Relaxed structures: Hf3TiRh4Si4

In Hf3TiRh4Si4, every Si atom was replaced by Ge or As. Each began in the structure of Hf3TiRh4Si4, and the atoms and the lattice relaxed within its symmetry.

Hf3TiRh4Si4 (Pm), relaxed in HSE06:
{"group": "Pm", "cell": {"a": 6.424, "b": 3.879, "c": 7.343, "beta": 90.28}, "sites": [["Hf", "1a", 0.9805, 0, 0.1906], ["Hf", "1b", 0.0232, 0.5, 0.8099], ["Hf", "1b", 0.5176, 0.5, 0.679], ["Rh", "1a", 0.3443, 0, 0.9419], ["Rh", "1a", 0.8512, 0, 0.5658], ["Rh", "1b", 0.1451, 0.5, 0.4279], ["Rh", "1b", 0.6538, 0.5, 0.0636], ["Si", "1a", 0.2299, 0, 0.6089], ["Si", "1a", 0.7225, 0, 0.8834], ["Si", "1b", 0.2916, 0.5, 0.1272], ["Si", "1b", 0.7608, 0.5, 0.3809], ["Ti", "1a", 0.4794, 0, 0.3209]]}

Hf3TiRh4Ge4 (Pm), relaxed in PBEsol:
{"group": "Pm", "cell": {"a": 6.439, "b": 3.932, "c": 7.48, "beta": 90.26}, "sites": [["Ge", "1a", 0.2398, 0, 0.6106], ["Ge", "1a", 0.7365, 0, 0.8836], ["Ge", "1b", 0.2734, 0.5, 0.1244], ["Ge", "1b", 0.7522, 0.5, 0.3808], ["Hf", "1a", 0.976, 0, 0.1938], ["Hf", "1b", 0.0282, 0.5, 0.81], ["Hf", "1b", 0.5244, 0.5, 0.688], ["Rh", "1a", 0.35, 0, 0.9361], ["Rh", "1a", 0.8512, 0, 0.5652], ["Rh", "1b", 0.1433, 0.5, 0.4332], ["Rh", "1b", 0.6496, 0.5, 0.0638], ["Ti", "1a", 0.4754, 0, 0.3106]]}

Hf3TiRh4Ge4 (Pm), relaxed in HSE06:
{"group": "Pm", "cell": {"a": 6.482, "b": 3.95, "c": 7.494, "beta": 90.38}, "sites": [["Ge", "1a", 0.2398, 0, 0.6087], ["Ge", "1a", 0.7314, 0, 0.8843], ["Ge", "1b", 0.283, 0.5, 0.1246], ["Ge", "1b", 0.7506, 0.5, 0.3821], ["Hf", "1a", 0.9771, 0, 0.1973], ["Hf", "1b", 0.0266, 0.5, 0.8043], ["Hf", "1b", 0.5217, 0.5, 0.6851], ["Rh", "1a", 0.3452, 0, 0.9392], ["Rh", "1a", 0.8532, 0, 0.5673], ["Rh", "1b", 0.1418, 0.5, 0.4279], ["Rh", "1b", 0.6538, 0.5, 0.0635], ["Ti", "1a", 0.4758, 0, 0.3155]]}

Hf3TiRh4As4 (Pm), relaxed in PBEsol:
{"group": "Pm", "cell": {"a": 6.467, "b": 3.865, "c": 7.486, "beta": 90.23}, "sites": [["As", "1a", 0.2481, 0, 0.6154], ["As", "1a", 0.7457, 0, 0.8791], ["As", "1b", 0.2619, 0.5, 0.1285], ["As", "1b", 0.7455, 0.5, 0.3755], ["Hf", "1a", 0.9718, 0, 0.1866], ["Hf", "1b", 0.0329, 0.5, 0.8183], ["Hf", "1b", 0.5295, 0.5, 0.6816], ["Rh", "1a", 0.356, 0, 0.935], ["Rh", "1a", 0.856, 0, 0.5634], ["Rh", "1b", 0.1399, 0.5, 0.438], ["Rh", "1b", 0.6426, 0.5, 0.0622], ["Ti", "1a", 0.4702, 0, 0.3164]]}

Hf3TiRh4As4 (Pm), relaxed in HSE06:
{"group": "Pm", "cell": {"a": 6.519, "b": 3.868, "c": 7.486, "beta": 90.21}, "sites": [["As", "1a", 0.2487, 0, 0.6138], ["As", "1a", 0.7463, 0, 0.8808], ["As", "1b", 0.2615, 0.5, 0.1275], ["As", "1b", 0.7445, 0.5, 0.3761], ["Hf", "1a", 0.9731, 0, 0.1882], ["Hf", "1b", 0.0323, 0.5, 0.8174], ["Hf", "1b", 0.5291, 0.5, 0.682], ["Rh", "1a", 0.3559, 0, 0.933], ["Rh", "1a", 0.8561, 0, 0.5645], ["Rh", "1b", 0.1408, 0.5, 0.4376], ["Rh", "1b", 0.6411, 0.5, 0.0639], ["Ti", "1a", 0.4707, 0, 0.3151]]}

Hf3TiRh4As4 (Pm), held on the lattice of Hf3TiRh4Si4, relaxed in r2SCAN:
{"group": "Pm", "cell": {"a": 6.435, "b": 3.876, "c": 7.366, "beta": 90.24}, "sites": [["As", "1a", 0.2495, 0, 0.6147], ["As", "1a", 0.7466, 0, 0.8797], ["As", "1b", 0.2605, 0.5, 0.1277], ["As", "1b", 0.7446, 0.5, 0.3762], ["Hf", "1a", 0.9732, 0, 0.1874], ["Hf", "1b", 0.0314, 0.5, 0.8176], ["Hf", "1b", 0.5284, 0.5, 0.6823], ["Rh", "1a", 0.3559, 0, 0.9356], ["Rh", "1a", 0.8563, 0, 0.563], ["Rh", "1b", 0.14, 0.5, 0.4388], ["Rh", "1b", 0.6421, 0.5, 0.0619], ["Ti", "1a", 0.4715, 0, 0.3153]]}

Hf3TiRh4As4 (Pm), held on the lattice of Hf3TiRh4Si4, relaxed in PBEsol:
{"group": "Pm", "cell": {"a": 6.398, "b": 3.862, "c": 7.331, "beta": 90.26}, "sites": [["As", "1a", 0.2486, 0, 0.6154], ["As", "1a", 0.7456, 0, 0.8789], ["As", "1b", 0.2616, 0.5, 0.1281], ["As", "1b", 0.7454, 0.5, 0.3759], ["Hf", "1a", 0.9734, 0, 0.1865], ["Hf", "1b", 0.031, 0.5, 0.8181], ["Hf", "1b", 0.5278, 0.5, 0.6818], ["Rh", "1a", 0.3563, 0, 0.9371], ["Rh", "1a", 0.8562, 0, 0.5618], ["Rh", "1b", 0.1401, 0.5, 0.4392], ["Rh", "1b", 0.6424, 0.5, 0.0611], ["Ti", "1a", 0.4716, 0, 0.316]]}

Hf3TiRh4As4 (Pm), held on the lattice of Hf3TiRh4Si4, relaxed in HSE06:
{"group": "Pm", "cell": {"a": 6.426, "b": 3.881, "c": 7.343, "beta": 90.27}, "sites": [["As", "1a", 0.2488, 0, 0.6138], ["As", "1a", 0.7459, 0, 0.8807], ["As", "1b", 0.2613, 0.5, 0.127], ["As", "1b", 0.7448, 0.5, 0.3766], ["Hf", "1a", 0.9747, 0, 0.1882], ["Hf", "1b", 0.0303, 0.5, 0.8171], ["Hf", "1b", 0.5273, 0.5, 0.6824], ["Rh", "1a", 0.3563, 0, 0.9353], ["Rh", "1a", 0.8562, 0, 0.563], ["Rh", "1b", 0.141, 0.5, 0.4388], ["Rh", "1b", 0.6414, 0.5, 0.0626], ["Ti", "1a", 0.4721, 0, 0.3146]]}
